Relaxed structures: ZnGa2S4

In ZnGa2S4, one Ga atom in 10 (site 1 of 2) was replaced by Si or Sn. All runs used one cell of 35 atoms, in which the atoms and the lattice relaxed.

ZnGa2S4 (I-4), relaxed in PBE+D3 (CP2K):
{"group": "I-4", "cell": {"a": 5.29, "c": 10.407}, "sites": [["Ga", "2b", 0, 0, 0.5], ["Ga", "2c", 0, 0.5, 0.25], ["S", "8g", 0.2352, 0.7428, 0.6326], ["Zn", "2a", 0, 0, 0]]}

ZnGa2S4 (I-4), relaxed in PBE (SIESTA):
{"group": "I-4", "cell": {"a": 5.353, "c": 10.521}, "sites": [["Ga", "2b", 0, 0, 0.5], ["Ga", "2c", 0, 0.5, 0.25], ["S", "8g", 0.2364, 0.7432, 0.6321], ["Zn", "2a", 0, 0, 0]]}

Si substituting for Ga (site 1 of 2) in ZnGa2S4 (I-4), 1 in 10, relaxed in r2SCAN (VASP):
{"group": "I-4", "cell": {"a": 11.909, "c": 10.395}, "sites": [["Ga", "2d", 0, 0.5, 0.75], ["Ga", "8g", 0.0997, 0.3001, 0.0001], ["Ga", "8g", 0.1015, 0.7989, 0.2486], ["S", "8g", 0.0468, 0.6472, 0.1297], ["S", "8g", 0.0482, 0.1532, 0.8699], ["S", "8g", 0.0483, 0.1455, 0.374], ["S", "8g", 0.0542, 0.6519, 0.631], ["S", "8g", 0.2461, 0.2476, 0.1304], ["Si", "2b", 0, 0, 0.5], ["Zn", "2a", 0, 0, 0], ["Zn", "8g", 0.1, 0.3011, 0.5022]]}
